Relaxed structures: Sc2Pt5Ge

The amount of Au in Sc2Pt5Ge was varied, by putting it in place of one Pt atom (site 2 of 3) in cells of 32 and 16 atoms. In each cell the atoms and the lattice relaxed.

Sc2Pt5Ge (Pbam), relaxed in PBEsol:
{"group": "Pbam", "cell": {"a": 5.626, "b": 11.238, "c": 3.964}, "sites": [["Ge", "2d", 0, 0.5, 0.5], ["Pt", "2b", 0, 0, 0.5], ["Pt", "4g", 0.2233, 0.3835, 0], ["Pt", "4h", 0.0276, 0.7487, 0.5], ["Sc", "4g", 0.2186, 0.135, 0]]}

Sc2Pt5Ge (Pbam), relaxed in HSE06:
{"group": "Pbam", "cell": {"a": 5.64, "b": 11.193, "c": 4.035}, "sites": [["Ge", "2d", 0, 0.5, 0.5], ["Pt", "2b", 0, 0, 0.5], ["Pt", "4g", 0.1963, 0.3921, 0], ["Pt", "4h", 0.0539, 0.7479, 0.5], ["Sc", "4g", 0.193, 0.1398, 0]]}

Au substituting for Pt (site 2 of 3) in Sc2Pt5Ge (Pbam), 5% Au, relaxed in r2SCAN:
32
Lattice="-5.673 0.2 -3.9859 5.673 -0.2 -3.9859 0.3984 -11.4853 0" pbc="T T T"
Pt 3.097 -8.806 -5.978
Pt 0.231 -8.672 -5.99
Pt 2.927 -5.845 -5.975
Ge -0.149 -5.413 -5.984
Pt 0.235 -2.826 -5.971
Pt -2.642 -2.729 -5.983
Pt 0.034 -0.03 -5.975
Ge -2.788 0.076 -5.983
Pt 4.487 -10.374 -3.986
Pt -1.2 -10.169 -3.986
Sc 1.608 -9.994 -3.986
Sc -4.057 -9.83 -3.986
Sc 4.455 -7.443 -3.986
Sc -1.094 -7.262 -3.986
Pt 1.687 -7.291 -3.986
Au -4.005 -7.054 -3.986
Pt 4.417 -4.465 -3.986
Pt -1.263 -4.271 -3.986
Sc 1.644 -4.35 -3.986
Sc -4.03 -4.075 -3.986
Sc 4.522 -1.712 -3.986
Sc -1.157 -1.515 -3.986
Pt 1.674 -1.35 -3.986
Pt -4 -1.149 -3.986
Pt 3.097 -8.806 -1.994
Pt 0.231 -8.672 -1.982
Pt 2.927 -5.845 -1.996
Ge -0.149 -5.413 -1.988
Pt 0.235 -2.826 -2
Pt -2.642 -2.729 -1.988
Pt 0.034 -0.03 -1.997
Ge -2.788 0.076 -1.989

Au substituting for Pt (site 2 of 3) in Sc2Pt5Ge (Pbam), 5% Au, relaxed in PBEsol:
32
Lattice="-5.636 0.1164 -3.9614 5.636 -0.1164 -3.9614 0.2321 -11.3272 0" pbc="T T T"
Pt 2.907 -8.612 -5.931
Pt 0.068 -8.515 -5.948
Pt 2.885 -5.722 -5.941
Ge -0.044 -5.507 -5.931
Pt 0.191 -2.81 -5.935
Pt -2.643 -2.747 -5.94
Ge -2.795 0.044 -5.948
Pt 0.017 -0.013 -5.939
Pt 4.307 -10.126 -3.961
Pt -1.348 -10.013 -3.961
Sc -4.183 -9.756 -3.961
Sc 1.444 -9.829 -3.961
Sc 4.254 -7.256 -3.961
Sc -1.302 -7.169 -3.961
Pt 1.495 -7.093 -3.961
Au -4.126 -6.984 -3.961
Pt 4.377 -4.372 -3.961
Pt -1.261 -4.271 -3.961
Sc 1.611 -4.207 -3.961
Sc -4.04 -4.062 -3.961
Sc 4.45 -1.62 -3.961
Sc -1.188 -1.507 -3.961
Pt 1.614 -1.331 -3.961
Pt -4.023 -1.219 -3.961
Pt 2.907 -8.612 -1.992
Pt 0.068 -8.515 -1.974
Pt 2.885 -5.722 -1.982
Ge -0.044 -5.507 -1.992
Pt 0.191 -2.81 -1.987
Pt -2.643 -2.747 -1.983
Ge -2.795 0.044 -1.974
Pt 0.017 -0.013 -1.984

Au substituting for Pt (site 2 of 3) in Sc2Pt5Ge (Pbam), 5% Au, relaxed in HSE06:
32
Lattice="-5.6627 0.227 -3.9822 5.6627 -0.227 -3.9822 0.4526 -11.4783 0" pbc="T T T"
Pt 3.094 -8.831 -5.976
Pt 0.224 -8.664 -5.989
Pt 2.951 -5.845 -5.971
Ge -0.103 -5.426 -5.979
Pt 0.286 -2.825 -5.966
Pt -2.583 -2.703 -5.978
Pt 0.042 -0.03 -5.969
Ge -2.777 0.087 -5.976
Pt 4.484 -10.425 -3.982
Pt -1.19 -10.195 -3.982
Sc 1.611 -9.967 -3.982
Sc -4.043 -9.783 -3.982
Sc 4.422 -7.475 -3.982
Sc -1.103 -7.275 -3.982
Pt 1.674 -7.271 -3.982
Au -4.001 -7.012 -3.982
Pt 4.463 -4.493 -3.982
Pt -1.204 -4.273 -3.982
Sc 1.695 -4.332 -3.982
Sc -3.969 -4.028 -3.982
Sc 4.562 -1.748 -3.982
Sc -1.105 -1.526 -3.982
Pt 1.719 -1.323 -3.982
Pt -3.946 -1.097 -3.982
Pt 3.094 -8.831 -1.989
Pt 0.224 -8.664 -1.976
Pt 2.951 -5.845 -1.993
Ge -0.103 -5.426 -1.985
Pt 0.286 -2.825 -1.999
Pt -2.583 -2.703 -1.987
Pt 0.042 -0.03 -1.995
Ge -2.777 0.087 -1.988

Au substituting for Pt (site 2 of 3) in Sc2Pt5Ge (Pbam), 10% Au, relaxed in r2SCAN:
16
Lattice="0 0 3.9607 5.6924 -0.2234 0 -0.4455 11.6121 0" pbc="T T T"
Pt 4.126 1.096 0
Sc 1.246 1.46 0
Sc 4.122 4.059 0
Au 1.267 4.248 0
Pt 3.971 7.098 0
Sc 1.194 7.28 0
Sc 4.087 9.865 0
Pt 1.236 10.236 0
Pt 5.541 2.581 1.98
Pt 2.747 2.661 1.98
Pt 2.482 5.724 1.98
Ge 5.071 5.964 1.98
Pt 2.59 8.65 1.98
Pt -0.218 8.77 1.98
Ge 2.463 11.462 1.98
Pt -0.396 11.568 1.98

Au substituting for Pt (site 2 of 3) in Sc2Pt5Ge (Pbam), 10% Au, relaxed in PBEsol:
16
Lattice="0 0 3.9394 5.6596 -0.1719 0 -0.3439 11.4592 0" pbc="T T T"
Pt 4.116 1.156 0
Sc 1.25 1.451 0
Sc 4.091 4.061 0
Au 1.271 4.229 0
Pt 4.035 7.022 0
Sc 1.263 7.203 0
Sc 4.13 9.781 0
Pt 1.29 10.094 0
Pt 5.518 2.625 1.97
Pt 2.729 2.678 1.97
Pt 2.56 5.657 1.97
Ge 5.196 5.843 1.97
Pt 2.656 8.542 1.97
Pt -0.148 8.643 1.97
Ge 2.533 11.345 1.97
Pt -0.308 11.428 1.97

Au substituting for Pt (site 2 of 3) in Sc2Pt5Ge (Pbam), 10% Au, relaxed in HSE06:
16
Lattice="0 0 3.9461 5.6864 -0.2507 0 -0.4996 11.6408 0" pbc="T T T"
Pt 4.076 1.036 0
Sc 1.199 1.477 0
Sc 4.056 4.028 0
Au 1.211 4.263 0
Pt 3.96 7.094 0
Sc 1.189 7.314 0
Sc 4.074 9.852 0
Pt 1.225 10.287 0
Pt 2.698 2.633 1.973
Pt 5.479 2.552 1.973
Pt 2.45 5.739 1.973
Ge 5.044 5.953 1.973
Pt 2.582 8.672 1.973
Pt -0.223 8.795 1.973
Ge 2.416 11.472 1.973
Pt -0.441 11.594 1.973
